Relaxed structures: MgMnO3

One point defect at a time was put into MgMnO3: Mg vacancy; Mg-on-Mn antisite. The perfect cell has 40 atoms. Its lattice was held, and the atoms relaxed.

MgMnO3 (R-3), spin-polarized, relaxed in r2SCAN (VASP):
{"group": "R-3", "cell": {"a": 4.93, "c": 13.692}, "sites": [["Mg", "6c", 0, 0, 0.1413], ["Mn", "6c", 0, 0, 0.3422], ["O", "18f", 0.0177, 0.6424, 0.9221]]}

A neutral Mg vacancy in MgMnO3 (R-3), 40-atom cell, spin-polarized, relaxed in r2SCAN (VASP):
{"group": "R3", "cell": {"a": 9.86, "c": 13.692}, "sites": [["Mg", "3a", 0, 0, 0.8555], ["Mg", "9b", 0.0051, 0.5027, 0.1398], ["Mg", "9b", 0.0188, 0.5098, 0.8587], ["Mn", "3a", 0, 0, 0.3403], ["Mn", "3a", 0, 0, 0.6543], ["Mn", "9b", 0.0037, 0.5023, 0.341], ["Mn", "9b", 0.0063, 0.5025, 0.6592], ["O", "9b", 0.0061, 0.6897, 0.0796], ["O", "9b", 0.0074, 0.195, 0.0759], ["O", "9b", 0.0101, 0.1563, 0.7428], ["O", "9b", 0.016, 0.8407, 0.5876], ["O", "9b", 0.0224, 0.3461, 0.5873], ["O", "9b", 0.1544, 0.674, 0.5894], ["O", "9b", 0.1655, 0.1453, 0.2632], ["O", "9b", 0.1778, 0.0236, 0.4119]]}

A neutral Mg-on-Mn antisite in MgMnO3 (R-3), 40-atom cell, spin-polarized, relaxed in r2SCAN (VASP):
{"group": "R3", "cell": {"a": 9.86, "c": 13.692}, "sites": [["Mg", "3a", 0, 0, 0.1441], ["Mg", "3a", 0, 0, 0.3519], ["Mg", "3a", 0, 0, 0.8605], ["Mg", "9b", 0.1661, 0.3354, 0.475], ["Mg", "9b", 0.1663, 0.3337, 0.1912], ["Mn", "3a", 0, 0, 0.6585], ["Mn", "9b", 0.1672, 0.3348, 0.6755], ["Mn", "9b", 0.1686, 0.831, 0.9912], ["O", "9b", 0.0077, 0.1822, 0.0758], ["O", "9b", 0.0093, 0.686, 0.0765], ["O", "9b", 0.0143, 0.1582, 0.7452], ["O", "9b", 0.0203, 0.3459, 0.5898], ["O", "9b", 0.0213, 0.8462, 0.589], ["O", "9b", 0.1549, 0.676, 0.5891], ["O", "9b", 0.1679, 0.4772, 0.0805], ["O", "9b", 0.1704, 0.1484, 0.2496]]}

A neutral Mg-on-Mn antisite in MgMnO3 (R-3), 40-atom cell, spin-polarized, relaxed in PBEsol (VASP):
{"group": "R3", "cell": {"a": 9.854, "c": 13.675}, "sites": [["Mg", "3a", 0, 0, 0.144], ["Mg", "3a", 0, 0, 0.3519], ["Mg", "3a", 0, 0, 0.8611], ["Mg", "9b", 0.0004, 0.4999, 0.8586], ["Mg", "9b", 0.1662, 0.3353, 0.4745], ["Mn", "3a", 0, 0, 0.6583], ["Mn", "9b", 0.1672, 0.3353, 0.6755], ["Mn", "9b", 0.1685, 0.8302, 0.9909], ["O", "9b", 0.0072, 0.1823, 0.075], ["O", "9b", 0.0086, 0.6866, 0.0759], ["O", "9b", 0.0157, 0.1586, 0.7448], ["O", "9b", 0.0211, 0.3475, 0.5901], ["O", "9b", 0.0224, 0.8478, 0.5893], ["O", "9b", 0.1535, 0.6752, 0.5893], ["O", "9b", 0.1683, 0.4759, 0.081], ["O", "9b", 0.1714, 0.1476, 0.25]]}
